Relaxed structures: RbTaP2O8

A uniaxial stress strained RbTaP2O8 along [001]. Positive strain is tensile. The atoms and the rest of the lattice relaxed, so that the only stress is the imposed one.

RbTaP2O8 (C2/m), relaxed in HSE06 (VASP):
{"group": "C2/m", "cell": {"a": 8.77, "b": 5.219, "c": 8.593, "beta": 92.32}, "sites": [["O", "4i", 0.1802, 0.5, 0.133], ["O", "4i", 0.2052, 0, 0.5918], ["O", "8j", 0.0562, 0.2635, 0.3495], ["P", "4i", 0.1491, 0.5, 0.2998], ["Rb", "2a", 0, 0, 0], ["Ta", "2c", 0, 0, 0.5]]}

RbTaP2O8 (C2/m), relaxed in PBEsol (GPAW):
{"group": "C2/m", "cell": {"a": 8.706, "b": 5.26, "c": 8.415, "beta": 93.0}, "sites": [["O", "4i", 0.1831, 0.5, 0.1254], ["O", "4i", 0.2126, 0, 0.5823], ["O", "8j", 0.0462, 0.262, 0.3413], ["P", "4i", 0.1439, 0.5, 0.2958], ["Rb", "2a", 0, 0, 0], ["Ta", "2c", 0, 0, 0.5]]}

RbTaP2O8 (C2/m), relaxed in r2SCAN (VASP):
{"group": "C2/m", "cell": {"a": 8.64, "b": 5.238, "c": 8.385, "beta": 93.5}, "sites": [["O", "4i", 0.181, 0.5, 0.1279], ["O", "4i", 0.2152, 0, 0.5816], ["O", "8j", 0.0447, 0.2636, 0.3409], ["P", "4i", 0.1418, 0.5, 0.2963], ["Rb", "2a", 0, 0, 0], ["Ta", "2c", 0, 0, 0.5]]}

RbTaP2O8 (C2/m), relaxed in SCAN (VASP):
{"group": "C2/m", "cell": {"a": 8.618, "b": 5.226, "c": 8.352, "beta": 93.41}, "sites": [["O", "4i", 0.1813, 0.5, 0.1272], ["O", "4i", 0.2149, 0, 0.5816], ["O", "8j", 0.0448, 0.2634, 0.3408], ["P", "4i", 0.1421, 0.5, 0.2961], ["Rb", "2a", 0, 0, 0], ["Ta", "2c", 0, 0, 0.5]]}

RbTaP2O8 (C2/m), +0.5% uniaxial strain along [001], relaxed in HSE06 (VASP):
{"group": "C2/m", "cell": {"a": 8.767, "b": 5.218, "c": 8.634, "beta": 92.27}, "sites": [["O", "4i", 0.1806, 0.5, 0.1346], ["O", "4i", 0.2052, 0, 0.5913], ["O", "8j", 0.0562, 0.2634, 0.3501], ["P", "4i", 0.1493, 0.5, 0.3006], ["Rb", "2a", 0, 0, 0], ["Ta", "2c", 0, 0, 0.5]]}

RbTaP2O8 (C2/m), +0.5% uniaxial strain along [001], relaxed in PBEsol (GPAW):
{"group": "C2/m", "cell": {"a": 8.704, "b": 5.258, "c": 8.46, "beta": 92.96}, "sites": [["O", "4i", 0.1834, 0.5, 0.1272], ["O", "4i", 0.2125, 0, 0.582], ["O", "8j", 0.0463, 0.262, 0.3421], ["P", "4i", 0.1441, 0.5, 0.2967], ["Rb", "2a", 0, 0, 0], ["Ta", "2c", 0, 0, 0.5]]}

RbTaP2O8 (C2/m), +0.5% uniaxial strain along [001], relaxed in r2SCAN (VASP):
{"group": "C2/m", "cell": {"a": 8.637, "b": 5.236, "c": 8.428, "beta": 93.48}, "sites": [["O", "4i", 0.1811, 0.5, 0.1296], ["O", "4i", 0.2152, 0, 0.5813], ["O", "8j", 0.0447, 0.2636, 0.3416], ["P", "4i", 0.1419, 0.5, 0.2972], ["Rb", "2a", 0, 0, 0], ["Ta", "2c", 0, 0, 0.5]]}

RbTaP2O8 (C2/m), +1% uniaxial strain along [001], relaxed in HSE06 (VASP):
{"group": "C2/m", "cell": {"a": 8.764, "b": 5.216, "c": 8.677, "beta": 92.26}, "sites": [["O", "4i", 0.1807, 0.5, 0.1363], ["O", "4i", 0.2052, 0, 0.5908], ["O", "8j", 0.0562, 0.2634, 0.3507], ["P", "4i", 0.1493, 0.5, 0.3015], ["Rb", "2a", 0, 0, 0], ["Ta", "2c", 0, 0, 0.5]]}

RbTaP2O8 (C2/m), +1% uniaxial strain along [001], relaxed in PBEsol (GPAW):
{"group": "C2/m", "cell": {"a": 8.699, "b": 5.257, "c": 8.502, "beta": 92.95}, "sites": [["O", "4i", 0.1836, 0.5, 0.129], ["O", "4i", 0.2127, 0, 0.5815], ["O", "8j", 0.0462, 0.2619, 0.3427], ["P", "4i", 0.1441, 0.5, 0.2976], ["Rb", "2a", 0, 0, 0], ["Ta", "2c", 0, 0, 0.5]]}

RbTaP2O8 (C2/m), +1% uniaxial strain along [001], relaxed in r2SCAN (VASP):
{"group": "C2/m", "cell": {"a": 8.635, "b": 5.234, "c": 8.47, "beta": 93.46}, "sites": [["O", "4i", 0.1812, 0.5, 0.1312], ["O", "4i", 0.2152, 0, 0.581], ["O", "8j", 0.0447, 0.2635, 0.3422], ["P", "4i", 0.1419, 0.5, 0.2981], ["Rb", "2a", 0, 0, 0], ["Ta", "2c", 0, 0, 0.5]]}

RbTaP2O8 (C2/m), +1.5% uniaxial strain along [001], relaxed in HSE06 (VASP):
{"group": "C2/m", "cell": {"a": 8.765, "b": 5.215, "c": 8.72, "beta": 92.22}, "sites": [["O", "4i", 0.1807, 0.5, 0.1378], ["O", "4i", 0.205, 0, 0.5908], ["O", "8j", 0.0565, 0.2634, 0.3514], ["P", "4i", 0.1495, 0.5, 0.3024], ["Rb", "2a", 0, 0, 0], ["Ta", "2c", 0, 0, 0.5]]}

RbTaP2O8 (C2/m), +1.5% uniaxial strain along [001], relaxed in PBEsol (GPAW):
{"group": "C2/m", "cell": {"a": 8.698, "b": 5.255, "c": 8.544, "beta": 92.89}, "sites": [["O", "4i", 0.1839, 0.5, 0.1306], ["O", "4i", 0.2125, 0, 0.5813], ["O", "8j", 0.0464, 0.2618, 0.3434], ["P", "4i", 0.1443, 0.5, 0.2985], ["Rb", "2a", 0, 0, 0], ["Ta", "2c", 0, 0, 0.5]]}

RbTaP2O8 (C2/m), +1.5% uniaxial strain along [001], relaxed in r2SCAN (VASP):
{"group": "C2/m", "cell": {"a": 8.634, "b": 5.232, "c": 8.512, "beta": 93.41}, "sites": [["O", "4i", 0.1814, 0.5, 0.1328], ["O", "4i", 0.215, 0, 0.5809], ["O", "8j", 0.0449, 0.2634, 0.3429], ["P", "4i", 0.1421, 0.5, 0.2989], ["Rb", "2a", 0, 0, 0], ["Ta", "2c", 0, 0, 0.5]]}

RbTaP2O8 (C2/m), +1.5% uniaxial strain along [001], relaxed in SCAN (VASP):
{"group": "C2/m", "cell": {"a": 8.599, "b": 5.219, "c": 8.478, "beta": 93.44}, "sites": [["O", "4i", 0.1819, 0.5, 0.1322], ["O", "4i", 0.2154, 0, 0.5802], ["O", "8j", 0.0443, 0.2631, 0.3424], ["P", "4i", 0.1418, 0.5, 0.2985], ["Rb", "2a", 0, 0, 0], ["Ta", "2c", 0, 0, 0.5]]}

RbTaP2O8 (C2/m), +1.5% uniaxial strain along [001], other dimensions held, relaxed in HSE06 (VASP):
{"group": "C2/m", "cell": {"a": 8.769, "b": 5.219, "c": 8.72, "beta": 92.34}, "sites": [["O", "4i", 0.1799, 0.5, 0.1379], ["O", "4i", 0.2051, 0, 0.5908], ["O", "8j", 0.0563, 0.2634, 0.3515], ["P", "4i", 0.1491, 0.5, 0.3025], ["Rb", "2a", 0, 0, 0], ["Ta", "2c", 0, 0, 0.5]]}

RbTaP2O8 (C2/m), +1.5% uniaxial strain along [001], other dimensions held, relaxed in PBEsol (GPAW):
{"group": "C2/m", "cell": {"a": 8.703, "b": 5.26, "c": 8.544, "beta": 93.08}, "sites": [["O", "4i", 0.1826, 0.5, 0.1306], ["O", "4i", 0.2126, 0, 0.5814], ["O", "8j", 0.0461, 0.2619, 0.3436], ["P", "4i", 0.1437, 0.5, 0.2986], ["Rb", "2a", 0, 0, 0], ["Ta", "2c", 0, 0, 0.5]]}

RbTaP2O8 (C2/m), +1.5% uniaxial strain along [001], other dimensions held, relaxed in r2SCAN (VASP):
{"group": "C2/m", "cell": {"a": 8.642, "b": 5.238, "c": 8.512, "beta": 93.54}, "sites": [["O", "4i", 0.1805, 0.5, 0.1328], ["O", "4i", 0.2149, 0, 0.5811], ["O", "8j", 0.0449, 0.2636, 0.3432], ["P", "4i", 0.1418, 0.5, 0.299], ["Rb", "2a", 0, 0, 0], ["Ta", "2c", 0, 0, 0.5]]}
